Computed properties of Pd2InSb (Pmma)

This crystal was modelled from Ni2InSb (P21; itself made from CoSi by substitution) by replacing Ni by Pd.

We optimised the atoms and lattice with plane-wave PBE, keeping the symmetry. For comparison we relaxed it with the machine-learned potential PET-OMat-S.

Computing times, on virtual CPUs of a shared Intel Xeon (Granite Rapids) server
Method | k-points | One run
PBE | 8×8×7 | 2 min on 2 CPUs
r2SCAN | 8×8×7 | 3.4 min on 1 CPU
PET-OMat-S | n/a | under 1 s on 1 CPU
One run is the wall time to compute the 8-atom cell from scratch, at fixed geometry with those k-points, plus any analysis of its bands, orbitals and charges, which differs between methods.

The density of states is a broadened average over interpolated bands, and can be 20% or more from the value at the Fermi level itself.

Method | Formation energy (eV/atom) | Volume per atom (Å³) | Density of states at E_F (states/eV per atom)
PBE | −0.390 | 19.56 | 0.36
PET-OMat-S | −0.395 | 19.52 | n/a

It has no band gap in PBE.

At 0 K, PET-OMat-S finds a vibration that is very soft or unstable.

The crystal is orthorhombic (Pmma). Its primitive cell in fractional coordinates:
a, b, c = 5.265, 5.257, 5.654 Å; α, β, γ = 90°, 90°, 90°
Pd 0.5 0.75 0.8465
Pd 0.5 0.25 0.1535
Pd 0 0.25 0.8373
Pd 0 0.75 0.1627
In 0 0.25 0.3305
In 0 0.75 0.6695
Sb 0.5 0.75 0.3221
Sb 0.5 0.25 0.6779